Relaxed structures: TiRuAl5

One point defect at a time was put into TiRuAl5: Ru-on-Al antisite (11-fold site); Ti vacancy. The perfect cell has 28 atoms. Its lattice was held, and the atoms relaxed.

TiRuAl5 (P4/mmm), relaxed in r2SCAN+rVV10:
{"group": "P4/mmm", "cell": {"a": 4.106, "c": 6.617}, "sites": [["Al", "1c", 0.5, 0.5, 0], ["Al", "4i", 0, 0.5, 0.2923], ["Ru", "1b", 0, 0, 0.5], ["Ti", "1a", 0, 0, 0]]}

A neutral Ru-on-Al antisite (11-fold site) in TiRuAl5 (P4/mmm), 28-atom cell, relaxed in r2SCAN:
28
Lattice="0 8.2269 0 -8.2269 0 0 4.1135 4.1135 6.6246" pbc="T T T"
Al -6.119 2.057 0.007
Al -2.108 2.057 0.007
Ti -4.113 4.152 0.023
Ti 0 4.253 0.018
Al -6.131 6.17 0.041
Al -2.096 6.17 0.041
Ti 0 8.087 0.018
Ti -4.113 8.189 0.023
Ru 0 2.057 1.302
Al -6.198 3.984 1.949
Al -2.029 3.984 1.949
Al -6.198 8.357 1.949
Al -2.029 8.357 1.949
Al -4.113 2.057 1.959
Al -4.113 6.17 1.982
Al 0 6.17 2.032
Ru 0 4.086 3.327
Ru 0 8.254 3.327
Ru -4.113 4.131 3.362
Ru -4.113 8.209 3.362
Al 0 10.284 4.627
Al -2.035 4.129 4.698
Al 2.035 4.129 4.698
Al 0 6.17 4.677
Al -2.035 8.211 4.698
Al 2.035 8.211 4.698
Al -4.113 10.284 4.68
Al -4.113 6.17 4.842

A neutral Ru-on-Al antisite (11-fold site) in TiRuAl5 (P4/mmm), 28-atom cell, relaxed in PBEsol:
28
Lattice="0 8.2039 0 -8.2039 0 0 4.102 4.102 6.6193" pbc="T T T"
Al -6.101 2.051 0.003
Al -2.103 2.051 0.003
Ti -4.102 4.141 0.023
Ti 0 4.242 0.018
Al -6.118 6.153 0.044
Al -2.086 6.153 0.044
Ti 0 8.064 0.018
Ti -4.102 8.165 0.023
Ru 0 2.051 1.31
Al -6.184 3.961 1.947
Al -2.02 3.961 1.947
Al -6.184 8.345 1.947
Al -2.02 8.345 1.947
Al -4.102 2.051 1.955
Al -4.102 6.153 1.975
Al 0 6.153 2.023
Ru 0 4.075 3.325
Ru 0 8.231 3.325
Ru -4.102 4.121 3.356
Ru -4.102 8.185 3.356
Al 0 10.255 4.622
Al -2.031 4.117 4.698
Al 2.031 4.117 4.698
Al 0 6.153 4.673
Al -2.031 8.189 4.698
Al 2.031 8.189 4.698
Al -4.102 10.255 4.68
Al -4.102 6.153 4.839

A neutral Ru-on-Al antisite (11-fold site) in TiRuAl5 (P4/mmm), 28-atom cell, relaxed in r2SCAN+rVV10:
28
Lattice="0 8.2112 0 -8.2112 0 0 4.1056 4.1056 6.6171" pbc="T T T"
Al -6.106 2.053 0.005
Al -2.105 2.053 0.005
Ti -4.106 4.144 0.023
Ti 0 4.245 0.018
Al -6.12 6.158 0.043
Al -2.091 6.158 0.043
Ti 0 8.072 0.018
Ti -4.106 8.173 0.023
Ru 0 2.053 1.305
Al -6.185 3.976 1.946
Al -2.026 3.976 1.946
Al -6.185 8.341 1.946
Al -2.026 8.341 1.946
Al -4.106 2.053 1.956
Al -4.106 6.158 1.979
Al 0 6.158 2.031
Ru 0 4.074 3.321
Ru 0 8.243 3.321
Ru -4.106 4.123 3.358
Ru -4.106 8.193 3.358
Al 0 10.264 4.628
Al -2.031 4.121 4.694
Al 2.031 4.121 4.694
Al 0 6.158 4.67
Al -2.031 8.196 4.694
Al 2.031 8.196 4.694
Al -4.106 10.264 4.676
Al -4.106 6.158 4.836

A neutral Ti vacancy in TiRuAl5 (P4/mmm), 28-atom cell, relaxed in r2SCAN:
{"group": "I4/mmm", "cell": {"a": 8.227, "c": 13.249}, "sites": [["Al", "8h", 0.247, 0.247, 0.5], ["Al", "16n", 0, 0.2477, 0.1435], ["Al", "16n", 0, 0.2512, 0.3537], ["Ru", "4d", 0, 0.5, 0.25], ["Ru", "4e", 0, 0, 0.2505], ["Ti", "2b", 0, 0, 0.5], ["Ti", "4c", 0, 0.5, 0]]}

A neutral Ti vacancy in TiRuAl5 (P4/mmm), 28-atom cell, relaxed in PBEsol:
{"group": "I4/mmm", "cell": {"a": 8.204, "c": 13.239}, "sites": [["Al", "8h", 0.2471, 0.2471, 0.5], ["Al", "16n", 0, 0.2478, 0.1432], ["Al", "16n", 0, 0.2511, 0.3539], ["Ru", "4d", 0, 0.5, 0.25], ["Ru", "4e", 0, 0, 0.2506], ["Ti", "2b", 0, 0, 0.5], ["Ti", "4c", 0, 0.5, 0]]}

A neutral Ti vacancy in TiRuAl5 (P4/mmm), 28-atom cell, relaxed in r2SCAN+rVV10:
{"group": "I4/mmm", "cell": {"a": 8.211, "c": 13.234}, "sites": [["Al", "8h", 0.2471, 0.2471, 0.5], ["Al", "16n", 0, 0.2476, 0.1433], ["Al", "16n", 0, 0.2513, 0.3538], ["Ru", "4d", 0, 0.5, 0.25], ["Ru", "4e", 0, 0, 0.2506], ["Ti", "2b", 0, 0, 0.5], ["Ti", "4c", 0, 0.5, 0]]}
